Computed properties of YScIn2N4 (C2/m)

The starting structure is that of ScN (Fm-3m), with 1/2 of the Sc replaced by In and 1/4 of the Sc replaced by Y in one ordered arrangement.

Method
PBEsol: plane-wave DFT (Quantum ESPRESSO), gave the structure
MACE-MPA-0+D3(BJ): machine-learned potential, relaxed for itself

Computing times, on virtual CPUs of a shared server
Method | k-points | One run
PBEsol (Quantum ESPRESSO) | 8×8×5 | 5.1 min on 8 CPUs
MACE-MPA-0+D3(BJ) | n/a | under 1 s on 1 CPU
One run is the wall time to compute the 8-atom cell from scratch, at fixed geometry with those k-points, plus any analysis of its bands, orbitals and charges, which differs between methods.

Structure
The crystal is monoclinic (C2/m). Its primitive cell in fractional coordinates:
a, b, c = 5.596, 5.596, 5.783 Å; α, β, γ = 99.78°, 99.78°, 34.6°
N 0.6196 0.6196 0.3824
N 0.3804 0.3804 0.6176
N 0.1242 0.1242 0.8634
N 0.8758 0.8758 0.1366
Sc 0 0 0.5
Y 0.5 0.5 0
In 0.2516 0.2516 0.2547
In 0.7484 0.7484 0.7453

Y has 6 N at 2.35 Å; Sc has 6 N at 2.27 to 2.28 Å; In has 6 N at 2.30 to 2.42 Å.

Stability
At 0 K, PBEsol in the program VASP finds no imaginary vibration at the zone centre.

Properties
Property | Method and value
Band gap (eV) | PBEsol gives 1.87
Formation energy (eV/atom) | PBEsol gives −0.904, MACE-MPA-0+D3(BJ) gives −0.908
Volume per atom (Å³) | PBEsol gives 12.65, MACE-MPA-0+D3(BJ) gives 12.71
Bulk modulus (GPa) | MACE-MPA-0+D3(BJ) gives 156
Harmonic-mean electron mass (m_e) | PBEsol gives 0.206
Shear modulus (GPa) | MACE-MPA-0+D3(BJ) gives 93
Debye temperature from elasticity (K) | MACE-MPA-0+D3(BJ) gives 522
Highest TO phonon at Γ (cm⁻¹) | MACE-MPA-0+D3(BJ) gives 514

In PBEsol the gap is indirect; the valence edge is mainly N p; the conduction edge is mainly N s and In s.